Relaxed structures: Ti2Al2CN

Films of Ti2Al2CN with (010) faces were cut to different thicknesses. Each has the bulk's composition, and bare surfaces. Indices refer to the conventional cell of the ordered crystal (Imm2). On the tetragonal axes of the simpler crystal in which Al and Ti aren't told apart, (010) is of the type {100}. The in-plane lattice was held at the bulk's, and all atoms relaxed.

The (010) surface of Ti2Al2CN (Imm2), 4.2 Å film, relaxed in PBEsol (VASP):
12
Lattice="8.6873 0 0 0 4.0503 0 0 0 15.0782" pbc="T T F"
N 6.63 0 6.345
C 4.283 2.025 6.39
Ti 6.335 2.025 6.502
Al 4.51 0 6.64
Ti 8.624 0 6.613
Al 2.196 2.025 6.627
Al 0.166 2.025 8.439
Al 6.539 0 8.451
Ti 4.28 2.025 8.465
Ti 1.992 0 8.577
C 8.627 0 8.688
N 2.286 2.025 8.733

The (010) surface of Ti2Al2CN (Imm2), 6.2 Å film, relaxed in PBEsol (VASP):
18
Lattice="8.6873 0 0 0 4.0503 0 0 0 17.1565" pbc="T T F"
N 6.617 0 6.436
C 4.327 2.025 6.38
Al 4.509 0 6.608
Ti 8.618 0 6.591
Al 2.224 2.025 6.563
Ti 6.339 2.025 6.663
Ti 2.047 0 8.578
Al 6.557 0 8.578
C 8.656 0 8.578
Al 0.058 2.025 8.578
N 2.226 2.025 8.578
Ti 4.231 2.025 8.578
Al 4.509 0 10.548
Ti 6.339 2.025 10.494
Ti 8.618 0 10.566
Al 2.224 2.025 10.593
N 6.617 0 10.721
C 4.327 2.025 10.777

The (010) surface of Ti2Al2CN (Imm2), 8.3 Å film, relaxed in PBEsol (VASP):
24
Lattice="8.6873 0 0 0 4.0503 0 0 0 19.2347" pbc="T T F"
N 6.649 0 6.391
C 4.329 2.025 6.394
Ti 8.631 0 6.584
Al 2.227 2.025 6.597
Ti 6.33 2.025 6.629
Al 4.515 0 6.674
Al 6.557 0 8.55
C 8.684 0 8.545
Al 0.052 2.025 8.538
N 2.198 2.025 8.63
Ti 4.227 2.025 8.603
Ti 2.069 0 8.68
N 6.542 0 10.604
Ti 8.57 0 10.632
Ti 6.412 2.025 10.555
Al 4.395 0 10.697
Al 2.214 2.025 10.685
C 4.341 2.025 10.689
Ti 1.986 0 12.606
Al 6.57 0 12.637
Al 0.171 2.025 12.56
Ti 4.287 2.025 12.651
C 8.673 0 12.841
N 2.306 2.025 12.844
